Relaxed structures: CaPd6Bi

In CaPd6Bi, one Ca atom in 4 was replaced by Sc, Zr or Eu. All runs used one cell of 32 atoms, in which the atoms and the lattice relaxed.

CaPd6Bi (P4/mmm), relaxed in PBEsol:
{"group": "P4/mmm", "cell": {"a": 4.064, "c": 8.072}, "sites": [["Bi", "1b", 0, 0, 0.5], ["Ca", "1a", 0, 0, 0], ["Pd", "1c", 0.5, 0.5, 0], ["Pd", "1d", 0.5, 0.5, 0.5], ["Pd", "4i", 0, 0.5, 0.254]]}

Sc substituting for Ca in CaPd6Bi (P4/mmm), 1 in 4, relaxed in PBEsol:
{"group": "I4/mmm", "cell": {"a": 8.091, "c": 16.131}, "sites": [["Bi", "4d", 0, 0.5, 0.25], ["Bi", "4e", 0, 0, 0.2525], ["Ca", "2b", 0, 0, 0.5], ["Ca", "4c", 0, 0.5, 0], ["Pd", "8f", 0.25, 0.25, 0.25], ["Pd", "8h", 0.2443, 0.2443, 0], ["Pd", "16n", 0, 0.2444, 0.1245], ["Pd", "16n", 0, 0.252, 0.3738], ["Sc", "2a", 0, 0, 0]]}

Sc substituting for Ca in CaPd6Bi (P4/mmm), 1 in 4, relaxed in HSE06:
{"group": "I4/mmm", "cell": {"a": 8.175, "c": 16.252}, "sites": [["Bi", "4d", 0, 0.5, 0.25], ["Bi", "4e", 0, 0, 0.2536], ["Ca", "2b", 0, 0, 0.5], ["Ca", "4c", 0, 0.5, 0], ["Pd", "8f", 0.25, 0.25, 0.25], ["Pd", "8h", 0.2428, 0.2428, 0], ["Pd", "16n", 0, 0.2434, 0.1259], ["Pd", "16n", 0, 0.2522, 0.3723], ["Sc", "2a", 0, 0, 0]]}

Zr substituting for Ca in CaPd6Bi (P4/mmm), 1 in 4, relaxed in PBEsol:
{"group": "I4/mmm", "cell": {"a": 8.094, "c": 16.148}, "sites": [["Bi", "4d", 0, 0.5, 0.25], ["Bi", "4e", 0, 0, 0.2535], ["Ca", "2b", 0, 0, 0.5], ["Ca", "4c", 0, 0.5, 0], ["Pd", "8f", 0.25, 0.25, 0.25], ["Pd", "8h", 0.2442, 0.2442, 0], ["Pd", "16n", 0, 0.2439, 0.1244], ["Pd", "16n", 0, 0.2524, 0.374], ["Zr", "2a", 0, 0, 0]]}

Zr substituting for Ca in CaPd6Bi (P4/mmm), 1 in 4, relaxed in HSE06:
{"group": "I4/mmm", "cell": {"a": 8.174, "c": 16.264}, "sites": [["Bi", "4d", 0, 0.5, 0.25], ["Bi", "4e", 0, 0, 0.2551], ["Ca", "2b", 0, 0, 0.5], ["Ca", "4c", 0, 0.5, 0], ["Pd", "8f", 0.25, 0.25, 0.25], ["Pd", "8h", 0.2422, 0.2422, 0], ["Pd", "16n", 0, 0.2423, 0.1253], ["Pd", "16n", 0, 0.253, 0.3727], ["Zr", "2a", 0, 0, 0]]}

Eu substituting for Ca in CaPd6Bi (P4/mmm), 1 in 4, spin-polarized, relaxed in PBEsol:
{"group": "I4/mmm", "cell": {"a": 8.137, "c": 16.194}, "sites": [["Bi", "4d", 0, 0.5, 0.25], ["Bi", "4e", 0, 0, 0.2508], ["Ca", "2b", 0, 0, 0.5], ["Ca", "4c", 0, 0.5, 0], ["Eu", "2a", 0, 0, 0], ["Pd", "8f", 0.25, 0.25, 0.25], ["Pd", "8h", 0.2493, 0.2493, 0.5], ["Pd", "16n", 0, 0.25, 0.3729], ["Pd", "16n", 0, 0.2507, 0.1275]]}

Eu substituting for Ca in CaPd6Bi (P4/mmm), 1 in 4, spin-polarized, relaxed in HSE06:
{"group": "I4/mmm", "cell": {"a": 8.255, "c": 16.259}, "sites": [["Bi", "4d", 0, 0.5, 0.25], ["Bi", "4e", 0, 0, 0.2502], ["Ca", "2b", 0, 0, 0.5], ["Ca", "4c", 0, 0.5, 0], ["Eu", "2a", 0, 0, 0], ["Pd", "8f", 0.25, 0.25, 0.25], ["Pd", "8h", 0.2475, 0.2475, 0.5], ["Pd", "16n", 0, 0.2496, 0.3708], ["Pd", "16n", 0, 0.2523, 0.1302]]}
